Rb2V2O3F2 (C2/m)

The starting structure is that of K2Al2O3F2 (C2/m), with Al replaced by V, and K replaced by Rb.

Method
VASP relaxed the atoms and the lattice in PBE+U, with PBE PAW potentials (O, F, V_pv, Rb_sv), a 520 eV cutoff, Gaussian smearing of 0.05 eV, U = 3.25 eV on V d and 3×3×4 k-points along the computed cell's own vectors. r2SCAN was run once at that geometry, with no U, from the same starting spins. The spins are collinear and spin–orbit coupling is left out, so no moment has an orbital part. An atom's moment is the part within a sphere round it, so the atoms' moments needn't add up to the cell's. In a test, such moments on V to Ni lay typically 0.2 to 0.4 μB from measured ordered moments. In a test, a search of spin orders like the one below ended with antiparallel spins for three in four known antiferromagnets, and with parallel ones for seven in eight ferromagnets.

Computing times, on virtual CPUs of a shared Intel Xeon server
Method | k-points | Work | Runs | Total CPU time
PBE+U (VASP) | 3×3×4 | 1 cell of 18 atoms, relaxed | 11 | 5 h
r2SCAN (VASP) | 3×3×4 | 1 cell of 18 atoms, fixed geometry | 1 | 81 min
A total includes any relaxation, mostly from another method's geometry, and further runs for band edges, spin states, other properties or references, whose cells and meshes can differ.

A machine-learned potential finds that the relaxed structure, once disturbed, distorts and gains about 8 meV per atom or more. The PBE+U formation energy is against the pure elements, each relaxed by the same method but with no U on V. It includes the fitted corrections of Wang et al. (2021) that the Materials Project uses: −0.687 eV for each O, −0.462 eV for each F and −1.700 eV for each V. In a test on known compounds, such values lay typically 0.05 eV per atom from measured enthalpies, and over 0.18 in one case of ten. It doesn't show whether the crystal is stable against other compounds.

Results
Property | Method and value
Net spin moment of the 18-atom cell | PBE+U gives 0.00 μB, r2SCAN gives 0.00 μB
Formation energy | PBE+U gives −2.543 eV/atom
Volume | PBE+U gives 20.18 Å³ per atom

In PBE+U the state given has antiparallel spins that cancel, and a gap at the computed k-points. Its spins started with sizes of 3 μB on V. The crystal was first relaxed from a start with parallel spins, and two other patterns of signs were then tried at that geometry. The lower lay 10 meV per atom of V below the first state, so it was relaxed in its turn and is the one given. The first had parallel spins, with a net moment of 8.00 μB for this cell. An order that wasn't tried may lie lower. The relaxation kept the symmetry of the atoms and their starting spins. Any distortions of under 0.02 Å were then averaged out.

Structure
The crystal is monoclinic (C2/m). Its 18-atom cell in POSCAR format:
Rb2V2O3F2
1.0
6.1246 -4.3799 -0.0516
6.1246 4.3799 -0.0516
-0.2034 0 6.7707
O F V Rb
6 4 4 4
Direct
0.5 0 0
0.8753 0.8753 0.7544
0.267 0.733 0
0 0.5 0
0.733 0.267 0
0.1247 0.1247 0.2456
0.4504 0.813 0.3948
0.187 0.5496 0.6052
0.813 0.4504 0.3948
0.5496 0.187 0.6052
0.3291 0.9234 0.147
0.0766 0.6709 0.853
0.9234 0.3291 0.147
0.6709 0.0766 0.853
0.8299 0.8299 0.3467
0.5922 0.5922 0.7352
0.4078 0.4078 0.2648
0.1701 0.1701 0.6533

Spin moments in μB, in the same order of atoms:
PBE+U: 0.00 0.02 0.00 0.00 0.00 −0.02 0.01 −0.01 0.01 −0.01 1.84 −1.84 1.84 −1.84 0.00 0.00 0.00 0.00
r2SCAN: 0.00 0.02 0.00 0.00 0.00 −0.02 0.02 −0.02 0.02 −0.02 1.75 −1.75 1.75 −1.75 0.00 0.00 0.00 0.00